Relaxed structures from a DFT study of InP (F-43m) with Mg on 3.12% of the In sites (6.1×10²⁰ cm⁻³); periodic array of neutral dopants, at the undoped r2SCAN+rVV10 lattice

They can include metastable forms, forms that only their symmetry keeps from distorting, and reference structures, such as a clean host or a free molecule. Many lattices were held, and may come from another functional.

A doped cell (31 In, 1 Mg and 32 P atoms), relaxed in r2SCAN on the undoped crystal's lattice:
64
Lattice="11.7714 0 0 0 11.7714 0 0 0 11.7714" pbc="T T T"
In 2.924 2.925 0.027
In 5.885 5.884 0.003
In 11.769 5.885 0.003
In 8.843 8.843 0.026
In 5.885 11.77 0.003
Mg 11.769 11.768 0.004
P 1.45 1.451 1.454
P 7.364 1.468 1.475
P 4.414 4.414 1.472
P 10.298 4.405 1.474
P 1.47 7.362 1.474
P 7.354 7.354 1.473
P 4.406 10.298 1.473
P 10.318 10.317 1.454
In 2.925 0.023 2.928
In 0.024 2.925 2.928
In 5.886 2.937 2.941
In 2.938 5.885 2.942
In 8.831 5.883 2.941
In 5.882 8.83 2.942
In 11.744 8.843 2.929
In 8.845 11.743 2.93
P 4.415 1.468 4.419
P 10.299 1.47 4.41
P 1.469 4.414 4.42
P 7.356 4.412 4.416
P 4.411 7.356 4.417
P 10.299 7.353 4.419
P 1.47 10.298 4.409
P 7.353 10.298 4.42
In 2.938 2.936 5.891
In 8.83 2.938 5.886
In 5.884 5.884 5.888
In 11.769 5.884 5.888
In 2.937 8.831 5.886
In 8.831 8.83 5.891
In -0.001 11.769 5.888
In 5.884 11.768 5.888
P 1.47 1.468 7.368
P 7.353 1.469 7.357
P 4.412 4.412 7.36
P 10.299 4.414 7.359
P 1.468 7.354 7.357
P 7.356 7.355 7.361
P 4.414 10.299 7.359
P 10.299 10.299 7.367
In 8.844 0.025 8.847
In 5.883 2.938 8.836
In 11.744 2.924 8.848
In 2.937 5.883 8.834
In 8.831 5.885 8.836
In 0.023 8.844 8.847
In 5.887 8.831 8.835
In 2.925 11.743 8.849
P 10.318 1.449 10.323
P 4.406 1.469 10.303
P 1.469 4.406 10.302
P 7.355 4.413 10.305
P 4.415 7.353 10.304
P 10.299 7.363 10.303
P 1.45 10.317 10.323
P 7.363 10.299 10.302
In 2.925 8.843 11.749
In 8.845 2.923 11.75
